Relaxed structures: CaBe2CS

Films of CaBe2CS with (11-20) faces were cut to different thicknesses. Each has the bulk's composition, and bare surfaces. Indices refer to the conventional cell of the ordered crystal (P3m1). The in-plane lattice was held at the bulk's, and all atoms relaxed.

The (11-20) surface of CaBe2CS (P3m1), 3.4 Å film, relaxed in PBE (VASP):
10
Lattice="6.3509 0 0 0 5.9443 0 0 0 14.716" pbc="T T F"
Ca 6.062 0.72 6.328
S 1.665 3.16 6.423
Be 4.118 3.265 6.843
C 4.455 4.875 7.016
Be 2.753 4.822 7.108
Be 2.753 1.85 7.608
C 4.455 1.903 7.7
Be 4.118 0.293 7.873
S 1.665 0.188 8.293
Ca 6.062 3.693 8.388

The (11-20) surface of CaBe2CS (P3m1), 5.1 Å film, relaxed in PBE (VASP):
15
Lattice="6.3509 0 0 0 5.9443 0 0 0 16.432" pbc="T T F"
Ca 5.72 0.905 6.27
S 1.934 2.971 6.363
Be 2.797 4.874 6.651
C 4.459 4.905 6.704
Be 4.017 3.25 7.017
S 1.672 0.095 8.216
Be 2.675 1.94 8.216
C 4.478 1.971 8.216
Ca 6.289 3.899 8.216
Be 4.189 5.84 8.216
Be 4.017 3.25 9.415
C 4.459 4.905 9.728
Be 2.797 4.874 9.781
S 1.934 2.971 10.069
Ca 5.72 0.905 10.162

The (11-20) surface of CaBe2CS (P3m1), 6.9 Å film, relaxed in PBE (VASP):
20
Lattice="6.3509 0 0 0 5.9443 0 0 0 18.148" pbc="T T F"
Ca 5.566 0.898 6.209
S 1.972 3.06 6.218
Be 2.814 4.929 6.686
C 4.464 4.923 6.91
Be 4.012 3.303 7.153
Be 2.806 1.719 7.641
S 1.484 0.189 7.751
Ca 6.325 3.872 8.098
C 4.436 1.931 8.158
Be 4.226 5.888 8.396
Be 4.226 2.916 9.752
Ca 6.325 0.9 10.05
C 4.436 4.903 9.99
S 1.484 3.161 10.397
Be 2.806 4.691 10.507
Be 4.012 0.33 10.995
C 4.464 1.951 11.238
Be 2.814 1.957 11.462
S 1.972 0.088 11.93
Ca 5.566 3.87 11.939
